Hf3Rh2AuAl3 (P-62m)

Hf3Rh2AuAl3 was derived from Hf3Rh2PdAl3 (P-62m) by replacing Pd by Au.

r2SCAN: meta-GGA DFT (VASP), gave the structure
HSE06: hybrid DFT (VASP), at the r2SCAN geometry
SevenNet-0: machine-learned potential, relaxed for itself

Computing times, on virtual CPUs of a shared Intel Xeon server
Method | k-points | One run
r2SCAN (VASP) | 5×5×9 | not given
r2SCAN (GPAW) | 5×5×9 | 8.2 min on 8 CPUs
MS-B86bl (VASP) | 5×5×9 | not given
SCAN (VASP) | 5×5×9 | not given
HSE06 (VASP) | 6×6×10 | not given
SevenNet-0 | n/a | under 1 s on 1 CPU
One run is the wall time to compute the 9-atom cell from scratch, at fixed geometry with those k-points, plus any analysis of its bands, orbitals and charges, which differs between methods. HSE06 (VASP) takes its exact exchange from every second k-point along each axis.

HSE06 tends to make a metal's bands too wide and its moments too large, so a GGA is often nearer to measurement. The density of states is a broadened average over interpolated bands, and can be 20% or more from the value at the Fermi level itself.

The crystal is hexagonal (P-62m). Its primitive cell in extended XYZ format, in Å:
9
Lattice="-3.6246 -6.278 0 7.2492 0 0 0 0 3.3996" pbc="T T T"
Al -2.639 -4.57 1.7
Al 0.986 -1.708 1.7
Al 5.277 0 1.7
Rh 3.625 -2.093 1.7
Rh 0 -4.185 1.7
Au 0 0 0
Hf -1.455 -2.519 0
Hf 2.17 -3.759 0
Hf 2.909 0 0

Formation energy (eV/atom): r2SCAN gives −0.827, SevenNet-0 gives −0.806
Volume per atom (Å³): r2SCAN gives 17.19, SevenNet-0 gives 17.33
Bulk modulus (GPa): SevenNet-0 gives 155
Density of states at E_F (states/eV per atom): r2SCAN gives 0.27, HSE06 gives 0.14

It has no band gap in r2SCAN, and the states at the Fermi level are mainly Rh d and Hf d. It has none in HSE06 either.

At 0 K, SevenNet-0 finds no imaginary vibration in a supercell of 36 atoms.